Relaxed structures: LiNbO3

In LiNbO3, one Li atom in 8 was replaced by In, Te or Au. All runs used one cell of 40 atoms, in which the atoms and the lattice relaxed.

LiNbO3 (R3c), relaxed in PBE0:
{"group": "R3c", "cell": {"a": 5.131, "c": 13.846}, "sites": [["Li", "6a", 0, 0, 0.4995], ["Nb", "6a", 0, 0, 0.218], ["O", "18b", 0.0474, 0.3426, 0.281]]}

In substituting for Li in LiNbO3 (R3c), 1 in 8, spin-polarized, relaxed in r2SCAN:
{"group": "R3", "cell": {"a": 10.403, "c": 13.942}, "sites": [["In", "3a", 0, 0, 0.005], ["Li", "3a", 0, 0, 0.4945], ["Li", "9b", 0.0058, 0.5033, 0.0046], ["Li", "9b", 0.1656, 0.8308, 0.8406], ["Nb", "3a", 0, 0, 0.2835], ["Nb", "3a", 0, 0, 0.7876], ["Nb", "9b", 0.0115, 0.5078, 0.2886], ["Nb", "9b", 0.1673, 0.3413, 0.1218], ["O", "9b", 0.023, 0.8535, 0.7164], ["O", "9b", 0.0243, 0.3547, 0.7145], ["O", "9b", 0.025, 0.1701, 0.2131], ["O", "9b", 0.0278, 0.6715, 0.216], ["O", "9b", 0.1454, 0.6723, 0.7176], ["O", "9b", 0.1489, 0.4795, 0.2139], ["O", "9b", 0.1612, 0.0213, 0.8865], ["O", "9b", 0.1623, 0.1416, 0.3811]]}

In substituting for Li in LiNbO3 (R3c), 1 in 8, spin-polarized, relaxed in PBEsol:
{"group": "R3", "cell": {"a": 10.401, "c": 13.878}, "sites": [["In", "3a", 0, 0, 0.0064], ["Li", "3a", 0, 0, 0.4949], ["Li", "9b", 0.006, 0.5033, 0.0054], ["Li", "9b", 0.1659, 0.8306, 0.8416], ["Nb", "3a", 0, 0, 0.2846], ["Nb", "3a", 0, 0, 0.7893], ["Nb", "9b", 0.0111, 0.5075, 0.2897], ["Nb", "9b", 0.167, 0.3412, 0.1229], ["O", "9b", 0.0238, 0.8546, 0.7161], ["O", "9b", 0.0255, 0.3556, 0.7138], ["O", "9b", 0.0261, 0.1703, 0.2123], ["O", "9b", 0.0287, 0.6713, 0.2153], ["O", "9b", 0.1445, 0.6721, 0.717], ["O", "9b", 0.1477, 0.4786, 0.2133], ["O", "9b", 0.1619, 0.0223, 0.8856], ["O", "9b", 0.1625, 0.1403, 0.3801]]}

Te substituting for Li in LiNbO3 (R3c), 1 in 8, spin-polarized, relaxed in r2SCAN:
{"group": "R3", "cell": {"a": 10.509, "c": 13.917}, "sites": [["Li", "3a", 0, 0, 0.4898], ["Li", "9b", 0.0128, 0.5046, 0.0037], ["Li", "9b", 0.1642, 0.8237, 0.8459], ["Nb", "3a", 0, 0, 0.2807], ["Nb", "3a", 0, 0, 0.7829], ["Nb", "9b", 0.0182, 0.5151, 0.2922], ["Nb", "9b", 0.1671, 0.3441, 0.1213], ["O", "9b", 0, 0.1873, 0.546], ["O", "9b", 0.0135, 0.8485, 0.7166], ["O", "9b", 0.0263, 0.1702, 0.2109], ["O", "9b", 0.0273, 0.3524, 0.7154], ["O", "9b", 0.0321, 0.6742, 0.2142], ["O", "9b", 0.1303, 0.6682, 0.7128], ["O", "9b", 0.1503, 0.0171, 0.8965], ["O", "9b", 0.1605, 0.1354, 0.3787], ["Te", "3a", 0, 0, 0.9981]]}

Te substituting for Li in LiNbO3 (R3c), 1 in 8, spin-polarized, relaxed in PBEsol:
{"group": "R3", "cell": {"a": 10.497, "c": 13.871}, "sites": [["Li", "3a", 0, 0, 0.4903], ["Li", "9b", 0.0125, 0.5051, 0.0041], ["Li", "9b", 0.1643, 0.8241, 0.849], ["Nb", "3a", 0, 0, 0.2821], ["Nb", "3a", 0, 0, 0.7846], ["Nb", "9b", 0.0163, 0.513, 0.2931], ["Nb", "9b", 0.1667, 0.3437, 0.1226], ["O", "9b", 0.0016, 0.1898, 0.5446], ["O", "9b", 0.0156, 0.8514, 0.7162], ["O", "9b", 0.0272, 0.1704, 0.2098], ["O", "9b", 0.0286, 0.3535, 0.7139], ["O", "9b", 0.0338, 0.6742, 0.2143], ["O", "9b", 0.1315, 0.6682, 0.7125], ["O", "9b", 0.1515, 0.018, 0.8948], ["O", "9b", 0.1612, 0.1349, 0.3775], ["Te", "3a", 0, 0, 0.0004]]}

Au substituting for Li in LiNbO3 (R3c), 1 in 8, relaxed in r2SCAN:
{"group": "R3", "cell": {"a": 10.418, "c": 13.934}, "sites": [["Au", "3a", 0, 0, 0.0509], ["Li", "3a", 0, 0, 0.5001], ["Li", "9b", 0.0037, 0.5058, 0.4985], ["Li", "9b", 0.1636, 0.8289, 0.3334], ["Nb", "3a", 0, 0, 0.2782], ["Nb", "3a", 0, 0, 0.7804], ["Nb", "9b", 0, 0.4989, 0.2801], ["Nb", "9b", 0.1682, 0.342, 0.1163], ["O", "9b", 0.023, 0.3545, 0.7165], ["O", "9b", 0.0246, 0.8565, 0.7158], ["O", "9b", 0.026, 0.1747, 0.2202], ["O", "9b", 0.0265, 0.6701, 0.2187], ["O", "9b", 0.1275, 0.6759, 0.7209], ["O", "9b", 0.1512, 0.4781, 0.2175], ["O", "9b", 0.1588, 0.1393, 0.3846], ["O", "9b", 0.1693, 0.022, 0.8792]]}

Au substituting for Li in LiNbO3 (R3c), 1 in 8, relaxed in PBEsol:
{"group": "R3", "cell": {"a": 10.394, "c": 13.872}, "sites": [["Au", "3a", 0, 0, 0.0552], ["Li", "3a", 0, 0, 0.4993], ["Li", "9b", 0.0047, 0.5063, 0.4987], ["Li", "9b", 0.1633, 0.8289, 0.334], ["Nb", "3a", 0, 0, 0.2785], ["Nb", "3a", 0, 0, 0.7811], ["Nb", "9b", 0.1656, 0.3334, 0.6138], ["Nb", "9b", 0.1669, 0.3409, 0.1171], ["O", "9b", 0.024, 0.3542, 0.7161], ["O", "9b", 0.0254, 0.8566, 0.7152], ["O", "9b", 0.0264, 0.1763, 0.2211], ["O", "9b", 0.0272, 0.6708, 0.2181], ["O", "9b", 0.1288, 0.6759, 0.7202], ["O", "9b", 0.1508, 0.478, 0.2167], ["O", "9b", 0.1594, 0.1381, 0.3839], ["O", "9b", 0.1685, 0.0226, 0.8786]]}

Au substituting for Li in LiNbO3 (R3c), 1 in 8, relaxed in PBE0:
{"group": "R3", "cell": {"a": 10.407, "c": 13.902}, "sites": [["Au", "3a", 0, 0, 0.049], ["Li", "3a", 0, 0, 0.5011], ["Li", "9b", 0.0039, 0.5059, 0.4979], ["Li", "9b", 0.1635, 0.8282, 0.3333], ["Nb", "3a", 0, 0, 0.2792], ["Nb", "3a", 0, 0, 0.78], ["Nb", "9b", 0.1655, 0.3336, 0.6133], ["Nb", "9b", 0.1682, 0.3415, 0.1162], ["O", "9b", 0.0246, 0.3567, 0.7167], ["O", "9b", 0.0263, 0.8585, 0.7157], ["O", "9b", 0.0277, 0.6692, 0.2188], ["O", "9b", 0.0281, 0.1737, 0.2201], ["O", "9b", 0.1262, 0.6756, 0.721], ["O", "9b", 0.149, 0.4759, 0.2178], ["O", "9b", 0.1593, 0.138, 0.3851], ["O", "9b", 0.1698, 0.0237, 0.879]]}

Au substituting for Li in LiNbO3 (R3c), 1 in 8, relaxed in HSE06:
{"group": "R3", "cell": {"a": 10.408, "c": 13.903}, "sites": [["Au", "3a", 0, 0, 0.0494], ["Li", "3a", 0, 0, 0.501], ["Li", "9b", 0.0041, 0.506, 0.4977], ["Li", "9b", 0.1634, 0.8281, 0.3332], ["Nb", "3a", 0, 0, 0.2793], ["Nb", "3a", 0, 0, 0.7801], ["Nb", "9b", 0.1655, 0.3337, 0.6133], ["Nb", "9b", 0.1681, 0.3414, 0.1163], ["O", "9b", 0.0247, 0.3568, 0.7167], ["O", "9b", 0.0264, 0.8586, 0.7157], ["O", "9b", 0.0277, 0.6692, 0.2188], ["O", "9b", 0.0283, 0.1737, 0.2202], ["O", "9b", 0.1263, 0.6756, 0.721], ["O", "9b", 0.1489, 0.4758, 0.2178], ["O", "9b", 0.1594, 0.1379, 0.3851], ["O", "9b", 0.1698, 0.0238, 0.879]]}
